Triclinic ZnInAl3 from first principles

ZnInAl3 was derived from Zn2Al3 (C2/m; itself made from Al by substitution) by replacing 50% of the Zn by In in an ordered pattern.

How was it computed?
The geometry is from PBEsol (VASP, 450 eV cutoff) under symmetry constraints. Values from the machine-learned potential MACE-MPA-0 follow a separate relaxation.

Computing times, on virtual CPUs of a shared server
Method | k-points | One run
PBEsol (VASP) | 7×6×6 | not given
r2SCAN (GPAW) | 7×6×6 | 5.4 min on 8 CPUs
MACE-MPA-0 | n/a | under 1 s on 1 CPU
One run is the wall time to compute the 10-atom cell from scratch, at fixed geometry with those k-points, plus any analysis of its bands, orbitals and charges, which differs between methods.

A machine-learned potential finds that this structure, once disturbed, distorts and gains at least 11 meV per atom. The density of states is a broadened average over interpolated bands, and can be 20% or more from the value at the Fermi level itself. The k-mesh alone changes the proportions of a cell here by 5.3%, so axial ratios and single lattice constants are uncertain by about that much.

What does the calculation predict?
Method | Formation energy (eV/atom) | Volume per atom (Å³) | Bulk modulus (GPa) | Density of states within 0.4 eV of E_F (states/eV per atom)
PBEsol | 0.114 | 18.00 | n/a | 0.39
MACE-MPA-0 | 0.108 | 18.72 | 54 | n/a

It has no band gap in PBEsol. Local-orbital PBE in the program CP2K has no result, as its relaxation didn't settle in 14 steps.

What is known of its stability?
At 0 K, MACE-MPA-0 finds a vibration that is very soft or unstable. In PBEsol it is unstable against its elements.

Where are the atoms?
The crystal is triclinic, P-1 (No. 2), with a = 5.228 Å, b = 5.597 Å, c = 6.538 Å, α = 98.2°, β = 99.8°, γ = 103.4°. Its sites are Al 2i (0.182, 0.888, 0.389), 2i (0.188, 0.399, 0.397), 1a (0, 0, 0), 1c (0, 1/2, 0); In 2i (0.584, 0.238, 0.185); Zn 2i (0.385, 0.245, 0.747).